Relaxed structures: MgZnO2

Films of MgZnO2 with (11-20) faces were cut to different thicknesses. Each has the bulk's composition, and bare surfaces. Indices refer to the conventional cell of the ordered crystal (R-3m). On the cubic axes of the simpler crystal in which Mg and Zn aren't told apart, (11-20) is of the type {110}. The in-plane lattice was held at the bulk's, and all atoms relaxed.

The (11-20) surface of MgZnO2 (R-3m), 4.6 Å film, relaxed in PBE (VASP):
12
Lattice="5.2404 0 0 -1.7653 4.9636 0 0 0 16.0415" pbc="T T F"
O 0.962 1.166 6.544
O 2.513 3.797 6.544
Zn 2.62 0 6.587
Mg -0.883 2.482 6.592
Mg 0 0 8.021
O 3.605 1.291 8.021
Zn 1.738 2.482 8.021
O -0.13 3.672 8.021
Mg -0.883 2.482 9.45
Zn 2.62 0 9.454
O 0.962 1.166 9.498
O 2.513 3.797 9.498

The (11-20) surface of MgZnO2 (R-3m), 6.1 Å film, relaxed in PBE (VASP):
16
Lattice="5.2404 0 0 -1.7653 4.9636 0 0 0 17.5623" pbc="T T F"
O 0.892 1.194 6.54
O 2.583 3.77 6.54
Mg -0.883 2.482 6.625
Zn 2.62 0 6.675
Zn 1.738 2.482 7.839
Mg 0 0 7.931
O 3.552 1.27 7.984
O -0.077 3.693 7.984
O 0.806 1.212 9.578
Mg -0.883 2.482 9.632
O 2.669 3.752 9.578
Zn 2.62 0 9.724
Mg 0 0 10.938
Zn 1.738 2.482 10.887
O 3.466 1.288 11.022
O 0.009 3.676 11.022

The (11-20) surface of MgZnO2 (R-3m), 7.6 Å film, relaxed in PBE (VASP):
20
Lattice="5.2404 0 0 -1.7653 4.9636 0 0 0 19.0831" pbc="T T F"
O 0.923 1.188 6.545
O 2.552 3.775 6.545
Zn 2.62 0 6.627
Mg -0.883 2.482 6.613
Zn 1.738 2.482 7.928
Mg 0 0 7.96
O 3.573 1.269 7.998
O -0.098 3.694 7.998
Zn 2.62 0 9.542
O 0.87 1.209 9.542
Mg -0.883 2.482 9.542
O 2.605 3.754 9.542
Mg 0 0 11.123
O 3.573 1.269 11.085
O -0.098 3.694 11.085
Zn 1.738 2.482 11.155
Zn 2.62 0 12.456
O 0.923 1.188 12.538
Mg -0.883 2.482 12.47
O 2.552 3.775 12.538

The (11-20) surface of MgZnO2 (R-3m), 9.1 Å film, relaxed in PBE (VASP):
24
Lattice="5.2404 0 0 -1.7653 4.9636 0 0 0 20.6039" pbc="T T F"
O 0.908 1.192 6.542
O 2.567 3.772 6.542
Zn 2.62 0 6.647
Mg -0.883 2.482 6.616
Mg 0 0 7.947
Zn 1.738 2.482 7.885
O 3.563 1.267 7.991
O -0.088 3.696 7.991
Zn 2.62 0 9.618
O 0.839 1.215 9.553
Mg -0.883 2.482 9.568
O 2.636 3.748 9.553
Mg 0 0 11.036
Zn 1.738 2.482 10.986
O 3.519 1.267 11.051
O -0.044 3.697 11.051
O 0.795 1.215 12.613
O 2.68 3.749 12.613
Zn 2.62 0 12.719
Mg -0.883 2.482 12.657
Mg 0 0 13.988
Zn 1.738 2.482 13.957
O 3.45 1.29 14.062
O 0.025 3.673 14.062
